K4Na2Al2AsP3 (Cm)

This crystal was derived from K2NaGaAs2 (Ibam) by replacing Ga by Al, then replacing 75% of the As by P in an ordered pattern.

We optimised the atoms and lattice with plane-wave PBE, keeping the symmetry. For comparison we relaxed it with the machine-learned potential PET-OMat-S.

Computing times, on virtual CPUs of a shared Intel Xeon (Granite Rapids) server
Method | k-points | One run
PBE | 4×4×4 | 2.1 min on 1 CPU
PET-OMat-S | n/a | under 1 s on 1 CPU
One run is the wall time to compute the 12-atom cell from scratch, at fixed geometry with those k-points, plus any analysis of its bands, orbitals and charges, which differs between methods.

The formation energy's elemental references include orthorhombic P.

Property | Method and value
Band gap (eV) | PBE gives 1.37
Formation energy (eV/atom) | PBE gives −0.573, PET-OMat-S gives −0.565
Volume per atom (Å³) | PBE gives 26.33, PET-OMat-S gives 26.35
Mean static permittivity | PBE gives 11.7
Bulk modulus (GPa) | PBE gives 24, PET-OMat-S gives 23
Harmonic-mean electron mass (m_e) | PBE gives 0.193
Long-wavelength refractive index | PBE gives 2.47
Shear modulus (GPa) | PBE gives 16, PET-OMat-S gives 16
Debye temperature from elasticity (K) | PBE gives 296, PET-OMat-S gives 294

In PBE the gap is indirect; the valence edge is mainly P p and As p; the conduction edge is mainly K s and P s.

At 0 K, PBE finds no imaginary vibration at the zone centre.

The crystal is monoclinic (Cm). Its primitive cell in POSCAR format:
K4Na2Al2AsP3
1.0
0 0 6.3678
6.7018 0.0073 0
-3.3427 7.4011 3.1839
Na K Al P As
2 4 2 3 1
Direct
0.2502 0.4996 0.0027
0.7471 0.4996 0.0027
0.3259 0.4302 0.3481
0.8228 0.9233 0.3544
0.1753 0.086 0.6494
0.6771 0.5694 0.6458
0.7452 0.0021 0.002
0.2528 0.0021 0.002
0.5892 0.1091 0.8216
0.4083 0.8946 0.1835
0.9098 0.2838 0.1804
0.0963 0.7002 0.8074